Relaxed structures: AgAlO2

In AgAlO2, one Al atom in 8 was replaced by B, Nb or Re. All runs used one cell of 32 atoms, in which the atoms and the lattice relaxed.

AgAlO2 (P63/mmc), relaxed in r2SCAN+D3(BJ) (our DFT code):
{"group": "P6_3/mmc", "cell": {"a": 2.867, "c": 12.227}, "sites": [["Ag", "2c", "1/3", "2/3", 0.25], ["Al", "2a", 0, 0, 0], ["O", "4f", "1/3", "2/3", 0.078]]}

B substituting for Al in AgAlO2 (P63/mmc), 1 in 8, relaxed in r2SCAN (our DFT code):
32
Lattice="5.7911 -0.0227 -0.0246 -2.9152 5.0038 0.0246 -0.0521 0.0301 12.2981" pbc="T T T"
Al -1.313 2.331 0.024
Al 0.2 4.953 0.024
Al 1.435 2.492 0.212
O -1.436 4.15 0.822
O 2.925 1.632 0.916
O 0.019 1.737 1.074
O 1.381 4.096 1.074
Ag -1.568 4.226 3.03
Ag -0.073 1.712 3.118
Ag 2.838 1.682 3.06
Ag 1.356 4.188 3.118
O -0.096 1.716 5.207
O 2.798 1.705 5.182
O -1.554 4.218 5.201
O 1.341 4.206 5.207
Al 2.806 0.037 6.128
Al 5.708 0.025 6.118
Al 1.351 2.54 6.15
Al 4.247 2.532 6.128
O 1.364 0.876 7.095
O 4.258 0.862 7.077
O -0.1 3.378 7.117
O 2.799 3.362 7.095
Ag 1.348 0.858 9.208
Ag 4.231 0.878 9.161
Ag -0.058 3.354 9.237
Ag 2.807 3.384 9.208
O 4.122 0.941 11.199
O 1.308 0.684 11.352
O 0.062 3.285 11.352
O 2.937 3.506 11.352
B -2.211 4.597 11.983

B substituting for Al in AgAlO2 (P63/mmc), 1 in 8, relaxed in PBEsol (our DFT code):
32
Lattice="5.7867 -0.0224 -0.0165 -2.9127 5.0003 0.0165 -0.0353 0.0204 12.2244" pbc="T T T"
Al -1.316 2.337 0.018
Al 0.191 4.949 0.018
Al 1.439 2.488 0.202
O -1.446 4.153 0.829
O 2.926 1.629 0.923
O 0.02 1.724 1.065
O 1.391 4.099 1.065
Ag 2.844 1.677 3.044
Ag -1.556 4.217 3.013
Ag -0.064 1.706 3.092
Ag 1.364 4.18 3.092
O 2.809 1.696 5.144
O -0.083 1.707 5.164
O -1.539 4.207 5.157
O 1.354 4.196 5.164
Al 2.817 0.03 6.095
Al 5.717 0.018 6.088
Al 1.363 2.532 6.112
Al 4.256 2.523 6.095
O 4.267 0.855 7.047
O 1.374 0.869 7.062
O -0.087 3.369 7.08
O 2.809 3.353 7.062
Ag 4.235 0.873 9.11
Ag 1.355 0.85 9.158
Ag -0.048 3.346 9.179
Ag 2.815 3.379 9.158
O 4.14 0.928 11.128
O 1.318 0.683 11.283
O 0.07 3.278 11.274
O 2.941 3.495 11.283
B -2.221 4.601 11.921

B substituting for Al in AgAlO2 (P63/mmc), 1 in 8, relaxed in optPBE-vdW (VASP):
32
Lattice="5.8694 -0.0233 -0.0222 -2.9548 5.0714 0.0222 -0.0473 0.0273 12.4279" pbc="T T T"
Al -1.328 2.361 0.023
Al 0.206 5.018 0.023
Al 1.454 2.526 0.222
O -1.453 4.204 0.824
O 2.962 1.655 0.923
O 0.019 1.76 1.084
O 1.4 4.152 1.084
Ag 2.877 1.704 3.095
Ag -1.589 4.283 3.061
Ag -0.074 1.735 3.15
Ag 1.375 4.244 3.15
O 2.839 1.726 5.241
O -0.096 1.738 5.265
O -1.572 4.273 5.258
O 1.362 4.262 5.265
Al 2.846 0.037 6.195
Al 5.787 0.024 6.185
Al 1.371 2.574 6.215
Al 4.306 2.565 6.195
O 1.383 0.887 7.166
O 4.317 0.873 7.152
O -0.1 3.423 7.188
O 2.838 3.407 7.166
Ag 1.369 0.866 9.304
Ag 4.289 0.889 9.262
Ag -0.053 3.396 9.334
Ag 2.849 3.429 9.304
O 4.183 0.95 11.324
O 1.331 0.685 11.472
O 0.073 3.323 11.474
O 2.986 3.553 11.472
B -2.234 4.655 12.103

B substituting for Al in AgAlO2 (P63/mmc), 1 in 8, relaxed in r2SCAN+D3(BJ) (our DFT code):
32
Lattice="5.7618 -0.0231 -0.0257 -2.901 4.9783 0.0257 -0.0543 0.0314 12.2644" pbc="T T T"
Al -1.302 2.318 0.025
Al 0.202 4.923 0.025
Al 1.438 2.473 0.202
O -1.428 4.128 0.826
O 2.92 1.618 0.916
O 0.028 1.717 1.07
O 1.387 4.073 1.07
Ag -1.56 4.204 3.022
Ag -0.073 1.703 3.108
Ag 2.823 1.674 3.051
Ag 1.35 4.167 3.108
O -0.101 1.71 5.191
O 2.778 1.699 5.165
O -1.552 4.199 5.184
O 1.329 4.188 5.191
Al 2.787 0.04 6.11
Al 5.675 0.027 6.1
Al 1.339 2.53 6.133
Al 4.22 2.521 6.11
O 1.352 0.873 7.078
O 4.232 0.86 7.059
O 2.78 3.347 7.078
O -0.104 3.363 7.101
Ag 4.208 0.874 9.134
Ag 1.339 0.857 9.185
Ag -0.064 3.34 9.212
Ag 2.788 3.367 9.185
O 4.108 0.932 11.165
O 1.3 0.688 11.323
O 0.058 3.27 11.319
O 2.915 3.485 11.323
B -2.211 4.58 11.96

B substituting for Al in AgAlO2 (P63/mmc), 1 in 8, relaxed in HSE06 (our DFT code):
32
Lattice="5.8164 -0.0195 -0.0282 -2.9251 5.0274 0.0282 -0.0601 0.0347 12.2566" pbc="T T T"
Al -1.32 2.339 0.021
Al 0.205 4.981 0.021
Al 1.429 2.514 0.232
O -1.432 4.165 0.82
O 2.928 1.648 0.911
O 0.012 1.757 1.078
O 1.376 4.119 1.078
Ag 2.845 1.696 3.048
Ag -1.578 4.249 3.019
Ag -0.079 1.724 3.114
Ag 1.358 4.214 3.114
O -0.102 1.728 5.192
O 2.806 1.719 5.162
O -1.564 4.241 5.184
O 1.344 4.232 5.192
Al 2.812 0.043 6.106
Al 5.728 0.032 6.094
Al 1.353 2.557 6.13
Al 4.261 2.551 6.106
O 1.365 0.884 7.07
O 4.272 0.872 7.051
O -0.104 3.398 7.096
O 2.808 3.384 7.07
Ag 4.246 0.887 9.127
Ag 1.353 0.862 9.175
Ag -0.056 3.371 9.207
Ag 2.821 3.405 9.175
O 4.126 0.956 11.157
O 1.316 0.674 11.306
O 0.064 3.301 11.312
O 2.966 3.531 11.306
B -2.2 4.609 11.935

Nb substituting for Al in AgAlO2 (P63/mmc), 1 in 8, relaxed in r2SCAN (our DFT code):
{"group": "P3m1", "cell": {"a": 5.821, "c": 12.578}, "sites": [["Ag", "1a", 0, 0, 0.2498], ["Ag", "1c", "2/3", "1/3", 0.7448], ["Ag", "3d", 0.0182, 0.5091, 0.2586], ["Ag", "3d", 0.1677, 0.3353, 0.7493], ["Al", "1b", "1/3", "2/3", 0.5048], ["Al", "3d", 0.3313, 0.1656, 0.9857], ["Al", "3d", 0.3336, 0.1668, 0.5042], ["Nb", "1b", "1/3", "2/3", 0.0398], ["O", "1a", 0, 0, 0.0699], ["O", "1a", 0, 0, 0.4266], ["O", "1c", "2/3", "1/3", 0.582], ["O", "1c", "2/3", "1/3", 0.91], ["O", "3d", 0.1658, 0.3315, 0.5817], ["O", "3d", 0.1672, 0.3345, 0.921], ["O", "3d", 0.5014, 0.0029, 0.4326], ["O", "3d", 0.5189, 0.0377, 0.0669]]}

Nb substituting for Al in AgAlO2 (P63/mmc), 1 in 8, relaxed in PBEsol (our DFT code):
{"group": "P3m1", "cell": {"a": 5.819, "c": 12.474}, "sites": [["Ag", "1a", 0, 0, 0.2495], ["Ag", "1c", "2/3", "1/3", 0.745], ["Ag", "3d", 0.0195, 0.5097, 0.2576], ["Ag", "3d", 0.1677, 0.3355, 0.7497], ["Al", "1b", "1/3", "2/3", 0.5043], ["Al", "3d", 0.3311, 0.1656, 0.9858], ["Al", "3d", 0.3336, 0.1668, 0.5038], ["Nb", "1b", "1/3", "2/3", 0.0417], ["O", "1a", 0, 0, 0.0711], ["O", "1a", 0, 0, 0.4252], ["O", "1c", "2/3", "1/3", 0.5822], ["O", "1c", "2/3", "1/3", 0.9099], ["O", "3d", 0.1658, 0.3315, 0.582], ["O", "3d", 0.1686, 0.3371, 0.921], ["O", "3d", 0.5015, 0.0031, 0.4313], ["O", "3d", 0.5191, 0.0382, 0.0683]]}

Nb substituting for Al in AgAlO2 (P63/mmc), 1 in 8, relaxed in optPBE-vdW (VASP):
{"group": "P3m1", "cell": {"a": 5.889, "c": 12.769}, "sites": [["Ag", "1a", 0, 0, 0.2499], ["Ag", "1c", "2/3", "1/3", 0.745], ["Ag", "3d", 0.0176, 0.5088, 0.2597], ["Ag", "3d", 0.1677, 0.3354, 0.7489], ["Al", "1b", "1/3", "2/3", 0.5055], ["Al", "3d", 0.3308, 0.1654, 0.9851], ["Al", "3d", 0.3335, 0.1668, 0.5049], ["Nb", "1b", "1/3", "2/3", 0.0374], ["O", "1a", 0, 0, 0.0679], ["O", "1a", 0, 0, 0.4281], ["O", "1c", "2/3", "1/3", 0.5824], ["O", "1c", "2/3", "1/3", 0.9104], ["O", "3d", 0.1658, 0.3317, 0.5819], ["O", "3d", 0.1677, 0.3353, 0.9204], ["O", "3d", 0.5013, 0.0026, 0.4338], ["O", "3d", 0.5176, 0.0351, 0.0659]]}

Nb substituting for Al in AgAlO2 (P63/mmc), 1 in 8, relaxed in r2SCAN+D3(BJ) (our DFT code):
{"group": "P3m1", "cell": {"a": 5.796, "c": 12.522}, "sites": [["Ag", "1a", 0, 0, 0.2497], ["Ag", "1c", "2/3", "1/3", 0.7447], ["Ag", "3d", 0.0177, 0.5089, 0.2581], ["Ag", "3d", 0.1677, 0.3353, 0.7494], ["Al", "1b", "1/3", "2/3", 0.5044], ["Al", "3d", 0.3314, 0.1657, 0.986], ["Al", "3d", 0.3336, 0.1668, 0.5039], ["Nb", "1b", "1/3", "2/3", 0.0411], ["O", "1a", 0, 0, 0.0706], ["O", "1a", 0, 0, 0.426], ["O", "1c", "2/3", "1/3", 0.5818], ["O", "1c", "2/3", "1/3", 0.91], ["O", "3d", 0.1658, 0.3315, 0.5816], ["O", "3d", 0.1675, 0.335, 0.9212], ["O", "3d", 0.5015, 0.0029, 0.4319], ["O", "3d", 0.5195, 0.039, 0.0677]]}

Nb substituting for Al in AgAlO2 (P63/mmc), 1 in 8, relaxed in HSE06 (our DFT code):
{"group": "P3m1", "cell": {"a": 5.837, "c": 12.541}, "sites": [["Ag", "1a", 0, 0, 0.2496], ["Ag", "1c", "2/3", "1/3", 0.7448], ["Ag", "3d", 0.021, 0.5105, 0.2593], ["Ag", "3d", 0.1676, 0.3352, 0.7493], ["Al", "1b", "1/3", "2/3", 0.5051], ["Al", "3d", 0.3311, 0.1656, 0.9856], ["Al", "3d", 0.3337, 0.1669, 0.5045], ["Nb", "1b", "1/3", "2/3", 0.0388], ["O", "1a", 0, 0, 0.0701], ["O", "1a", 0, 0, 0.4262], ["O", "1c", "2/3", "1/3", 0.5825], ["O", "1c", "2/3", "1/3", 0.9096], ["O", "3d", 0.1656, 0.3312, 0.582], ["O", "3d", 0.1672, 0.3344, 0.9209], ["O", "3d", 0.5017, 0.0033, 0.433], ["O", "3d", 0.5176, 0.0353, 0.0658]]}

Re substituting for Al in AgAlO2 (P63/mmc), 1 in 8, spin-polarized, relaxed in r2SCAN (our DFT code):
{"group": "P-3m1", "cell": {"a": 5.815, "c": 12.516}, "sites": [["Ag", "2d", "1/3", "2/3", 0.7486], ["Ag", "6i", 0.1673, 0.3346, 0.254], ["Al", "1b", 0, 0, 0.5], ["Al", "3e", 0, 0.5, 0], ["Al", "3f", 0, 0.5, 0.5], ["O", "2d", "1/3", "2/3", 0.5768], ["O", "2d", "1/3", "2/3", 0.9233], ["O", "6i", 0.1668, 0.3335, 0.4245], ["O", "6i", 0.1747, 0.3493, 0.0786], ["Re", "1a", 0, 0, 0]]}

Re substituting for Al in AgAlO2 (P63/mmc), 1 in 8, spin-polarized, relaxed in PBEsol (our DFT code):
{"group": "P-3m1", "cell": {"a": 5.81, "c": 12.39}, "sites": [["Ag", "2d", "1/3", "2/3", 0.7491], ["Ag", "6i", 0.1677, 0.3353, 0.2534], ["Al", "1b", 0, 0, 0.5], ["Al", "3e", 0, 0.5, 0], ["Al", "3f", 0, 0.5, 0.5], ["O", "2d", "1/3", "2/3", 0.5776], ["O", "2d", "1/3", "2/3", 0.9231], ["O", "6i", 0.1667, 0.3333, 0.4234], ["O", "6i", 0.1742, 0.3483, 0.0803], ["Re", "1a", 0, 0, 0]]}

Re substituting for Al in AgAlO2 (P63/mmc), 1 in 8, spin-polarized, relaxed in r2SCAN+D3(BJ) (our DFT code):
{"group": "P-3m1", "cell": {"a": 5.79, "c": 12.475}, "sites": [["Ag", "2d", "1/3", "2/3", 0.7486], ["Ag", "6i", 0.1673, 0.3345, 0.2539], ["Al", "1b", 0, 0, 0.5], ["Al", "3e", 0, 0.5, 0], ["Al", "3f", 0, 0.5, 0.5], ["O", "2d", "1/3", "2/3", 0.577], ["O", "2d", "1/3", "2/3", 0.9232], ["O", "6i", 0.1668, 0.3335, 0.4243], ["O", "6i", 0.1749, 0.3497, 0.0789], ["Re", "1a", 0, 0, 0]]}
